Relaxed structures: C3NH5Br

In a sheet of C3NH5Br, every Br atom was replaced by Cl or I. Each began in the structure of C3NH5Br, and the atoms and the in-plane lattice relaxed within its symmetry.

A sheet of C3NH5Br, relaxed in HSE06 (our DFT code) (doubtful: two programs disagree under PBEsol):
20
Lattice="5.5193 -0.0124 0 -2.5913 8.5741 0 0 0 16.8456" pbc="T T F"
H 5.035 0.262 6.249
Br 3.171 3.243 6.446
H 2.434 6.407 6.761
C 2.82 8.474 7.197
H -0.424 2.506 7.284
H 1.28 2.473 7.283
C 2.807 7.121 7.486
N 0.42 2.211 7.826
C 0.387 0.8 8.137
H 3.234 4.686 8.156
H 0.439 2.799 8.69
C 3.286 6.685 8.709
N 3.253 5.273 9.02
C 0.867 0.364 9.36
H -1.422 4.991 9.561
H 2.394 5.011 9.563
C -1.738 7.584 9.648
H 1.239 1.078 10.085
Br 0.502 4.242 10.4
H -1.362 7.222 10.596

A sheet of C3NH5Br, relaxed in PBEsol (our DFT code) (doubtful: two programs disagree under PBEsol):
20
Lattice="5.365 0.0094 0 -2.4853 8.505 0 0 0 16.8456" pbc="T T F"
H 4.893 0.313 6.228
Br 3.088 3.276 6.407
H 2.392 6.362 6.729
C 2.775 8.442 7.188
H -0.438 2.534 7.291
H 1.296 2.501 7.289
C 2.755 7.081 7.469
N 0.42 2.226 7.843
C 0.381 0.814 8.144
H 3.156 4.631 8.117
H 0.444 2.817 8.729
C 3.219 6.634 8.702
N 3.18 5.221 9.003
C 0.845 0.366 9.376
H -1.327 4.904 9.555
H 2.304 4.946 9.557
C -1.66 7.51 9.658
H 1.209 1.086 10.117
Br 0.512 4.172 10.439
H -1.293 7.135 10.617

A sheet of C3NH5Br, relaxed in r2SCAN (our DFT code) (doubtful: two programs disagree under PBEsol):
20
Lattice="5.4992 -0.0084 0 -2.5759 8.5448 0 0 0 16.8456" pbc="T T F"
H 5.003 0.28 6.253
Br 3.164 3.23 6.437
H 2.411 6.385 6.762
C 2.807 8.456 7.197
H -0.418 2.513 7.283
H 1.289 2.479 7.285
C 2.79 7.098 7.484
N 0.426 2.219 7.828
C 0.389 0.802 8.139
H 3.221 4.657 8.151
H 0.445 2.806 8.694
C 3.277 6.661 8.706
N 3.24 5.244 9.018
C 0.875 0.365 9.362
H -1.416 4.958 9.562
H 2.376 4.984 9.561
C -1.718 7.552 9.649
H 1.254 1.079 10.084
Br 0.502 4.234 10.409
H -1.337 7.183 10.593

A sheet of C3NH5Br, relaxed in HSEsol (our DFT code):
20
Lattice="5.4479 -0.0017 0 -2.5415 8.4792 0 0 0 16.8456" pbc="T T F"
H 4.964 0.282 6.248
Br 3.129 3.231 6.441
H 2.418 6.326 6.759
C 2.797 8.395 7.198
H -0.432 2.504 7.285
H 1.278 2.472 7.282
C 2.784 7.044 7.486
N 0.415 2.208 7.828
C 0.381 0.803 8.137
H 3.203 4.618 8.149
H 0.438 2.795 8.697
C 3.259 6.61 8.708
N 3.225 5.206 9.018
C 0.856 0.369 9.36
H -1.375 4.91 9.56
H 2.363 4.942 9.563
C -1.698 7.497 9.648
H 1.222 1.087 10.087
Br 0.511 4.182 10.405
H -1.324 7.131 10.598

A sheet of C3NH5Br, relaxed in rev-vdW-DF2 (CP2K):
20
Lattice="5.2369 -0.0054 0 -2.4478 8.6625 0 0 0 16.8456" pbc="T T F"
H 4.65 0.323 6.282
Br 3.013 3.377 6.364
H 2.186 6.519 6.758
C 2.611 8.595 7.214
H 1.276 2.518 7.31
H -0.444 2.551 7.314
C 2.594 7.224 7.482
N 0.407 2.237 7.867
H 3.068 4.752 8.09
C 0.37 0.808 8.158
C 3.125 6.761 8.688
H 0.427 2.818 8.756
N 3.088 5.333 8.979
C 0.901 0.345 9.363
H -1.298 5.023 9.532
H 2.219 5.052 9.536
C -1.564 7.637 9.631
H 1.31 1.05 10.088
Br 0.482 4.193 10.482
H -1.155 7.246 10.563

A sheet of C3NH5Cl, relaxed in HSE06 (our DFT code) (doubtful: two programs disagree under PBEsol):
20
Lattice="5.2648 -0.0278 0 -2.5022 8.4771 0 0 0 16.9662" pbc="T T F"
H 4.946 0.238 6.242
Cl 3.018 3.224 6.625
H 2.447 6.284 6.749
C 2.742 8.36 7.22
H -0.46 2.515 7.357
H 1.249 2.49 7.355
C 2.736 7.005 7.505
N 0.388 2.22 7.895
C 0.364 0.808 8.201
H 3.073 4.58 8.204
H 0.405 2.803 8.763
C 3.113 6.575 8.766
N 3.089 5.164 9.071
C 0.742 0.378 9.461
H -1.327 4.896 9.609
H 2.229 4.894 9.611
C -1.766 7.501 9.746
H 1.03 1.099 10.217
Cl 0.46 4.159 10.341
H -1.468 7.145 10.724

A sheet of C3NH5Cl, relaxed in PBEsol (our DFT code) (doubtful: two programs disagree under PBEsol):
20
Lattice="5.1437 0.0005 0 -2.4003 8.4036 0 0 0 16.9662" pbc="T T F"
H 4.712 0.304 6.267
Cl 2.956 3.253 6.594
H 2.303 6.251 6.767
C 2.655 8.335 7.237
H -0.466 2.542 7.359
H 1.275 2.515 7.358
C 2.64 6.974 7.517
N 0.397 2.234 7.907
C 0.363 0.822 8.205
H 3.017 4.528 8.169
H 0.419 2.822 8.797
C 3.073 6.528 8.761
N 3.04 5.115 9.059
C 0.797 0.376 9.449
H -1.242 4.806 9.607
H 2.161 4.835 9.609
C -1.619 7.418 9.729
H 1.134 1.098 10.2
Cl 0.48 4.097 10.372
H -1.276 7.046 10.699

A sheet of C3NH5Cl, relaxed in r2SCAN (our DFT code) (doubtful: two programs disagree under PBEsol):
20
Lattice="5.2718 -0.0007 0 -2.4625 8.4141 0 0 0 16.9662" pbc="T T F"
H 4.633 0.311 6.374
Cl 3.028 3.217 6.621
H 2.158 6.284 6.88
C 2.605 8.349 7.292
H -0.44 2.523 7.35
H 1.273 2.492 7.351
C 2.59 6.991 7.578
N 0.407 2.228 7.89
C 0.371 0.813 8.2
H 3.092 4.544 8.206
H 0.428 2.813 8.76
C 3.148 6.545 8.767
N 3.113 5.129 9.076
C 0.93 0.366 9.388
H -1.312 4.834 9.616
H 2.247 4.865 9.615
C -1.548 7.422 9.675
H 1.361 1.073 10.086
Cl 0.492 4.141 10.345
H -1.113 7.046 10.592

A sheet of C3NH5Cl, relaxed in HSEsol (our DFT code):
20
Lattice="5.2067 -0.029 0 -2.4769 8.3843 0 0 0 16.9662" pbc="T T F"
H 4.89 0.24 6.24
Cl 2.979 3.204 6.619
H 2.427 6.189 6.751
C 2.708 8.268 7.221
H -0.475 2.511 7.355
H 1.242 2.487 7.352
C 2.707 6.916 7.506
N 0.378 2.215 7.894
C 0.357 0.811 8.199
H 3.041 4.502 8.199
H 0.397 2.799 8.767
C 3.08 6.49 8.767
N 3.059 5.086 9.072
C 0.73 0.385 9.46
H -1.295 4.819 9.611
H 2.195 4.813 9.614
C -1.748 7.417 9.745
H 1.01 1.112 10.215
Cl 0.458 4.097 10.347
H -1.452 7.061 10.726

A sheet of C3NH5I, held on the lattice of C3NH5Br, relaxed in HSE06 (our DFT code) (doubtful: two programs disagree under PBEsol):
20
Lattice="5.5161 -0.0052 0 -2.5784 8.5803 0 0 0 16.8456" pbc="T T F"
I 3.187 3.283 6.086
H 5.255 0.285 6.177
H 2.647 6.428 6.661
C 2.956 8.496 7.156
H -0.394 2.514 7.305
H 1.289 2.474 7.303
C 2.929 7.139 7.428
N 0.439 2.213 7.862
H 3.225 4.714 8.113
C 0.398 0.798 8.155
H 0.456 2.783 8.732
C 3.284 6.699 8.691
N 3.243 5.285 8.984
C 0.752 0.359 9.418
H -1.44 4.989 9.541
H 2.392 5.023 9.543
C -1.853 7.583 9.69
H 1.035 1.069 10.185
H -1.574 7.212 10.668
I 0.495 4.214 10.759

A sheet of C3NH5I, held on the lattice of C3NH5Br, relaxed in PBEsol (our DFT code) (doubtful: two programs disagree under PBEsol):
20
Lattice="5.3698 0.0145 0 -2.4795 8.5019 0 0 0 16.8456" pbc="T T F"
I 3.113 3.305 6.065
H 5.088 0.337 6.17
H 2.567 6.374 6.645
C 2.892 8.454 7.154
H -0.402 2.542 7.307
H 1.308 2.5 7.305
C 2.858 7.091 7.42
N 0.444 2.227 7.877
H 3.146 4.65 8.076
C 0.395 0.812 8.161
C 3.215 6.638 8.685
H 0.464 2.801 8.77
N 3.167 5.223 8.968
C 0.753 0.359 9.426
H -1.357 4.894 9.539
H 2.302 4.951 9.541
C -1.761 7.498 9.692
H 1.044 1.076 10.201
H -1.478 7.113 10.675
I 0.498 4.146 10.78

A sheet of C3NH5I, held on the lattice of C3NH5Br, relaxed in r2SCAN (our DFT code) (doubtful: two programs disagree under PBEsol):
20
Lattice="5.4785 0.0008 0 -2.5516 8.5552 0 0 0 16.8456" pbc="T T F"
I 3.168 3.256 6.071
H 5.209 0.321 6.184
H 2.616 6.426 6.648
C 2.938 8.492 7.157
H -0.391 2.528 7.324
H 1.295 2.486 7.322
C 2.907 7.13 7.417
N 0.443 2.224 7.883
H 3.202 4.691 8.087
C 0.398 0.803 8.168
C 3.266 6.68 8.678
H 0.462 2.791 8.759
N 3.221 5.258 8.962
C 0.757 0.352 9.429
H -1.424 4.954 9.522
H 2.369 4.996 9.524
C -1.825 7.545 9.688
H 1.048 1.056 10.198
H -1.545 7.161 10.661
I 0.496 4.226 10.775

A sheet of C3NH5I, held on the lattice of C3NH5Br, relaxed in r2SCAN+D3(BJ) (our DFT code):
20
Lattice="5.2838 -0.0099 0 -2.4772 8.5568 0 0 0 16.8456" pbc="T T F"
I 3.065 3.278 6.018
H 5.08 0.338 6.175
H 2.551 6.438 6.604
C -2.438 8.508 7.152
H -0.394 2.54 7.359
H 1.283 2.498 7.358
C 2.812 7.133 7.392
N 0.435 2.229 7.923
H 3.069 4.688 8.04
C 0.39 0.805 8.187
C 3.13 6.667 8.659
H 0.451 2.784 8.806
N 3.085 5.244 8.922
C 0.708 0.339 9.453
H -1.37 4.943 9.487
H 2.237 4.974 9.488
C -1.804 7.531 9.694
H 0.969 1.035 10.241
H -1.56 7.134 10.671
I 0.455 4.194 10.828

A sheet of C3NH5I, held on the lattice of C3NH5Br, relaxed in HSEsol (our DFT code):
20
Lattice="5.4606 0.0032 0 -2.5396 8.4685 0 0 0 16.8456" pbc="T T F"
I 3.161 3.251 6.088
H 5.232 0.303 6.168
H 2.657 6.329 6.652
C -2.507 8.395 7.153
H -0.395 2.513 7.305
H 1.294 2.472 7.304
C 2.925 7.045 7.424
N 0.441 2.21 7.865
H 3.196 4.629 8.105
C 0.397 0.803 8.156
H 0.46 2.78 8.741
C 3.259 6.606 8.69
N 3.215 5.199 8.98
C 0.731 0.364 9.422
H -1.41 4.893 9.541
H 2.362 4.938 9.542
C -1.838 7.48 9.693
H 0.999 1.08 10.193
H -1.576 7.107 10.677
I 0.495 4.158 10.758
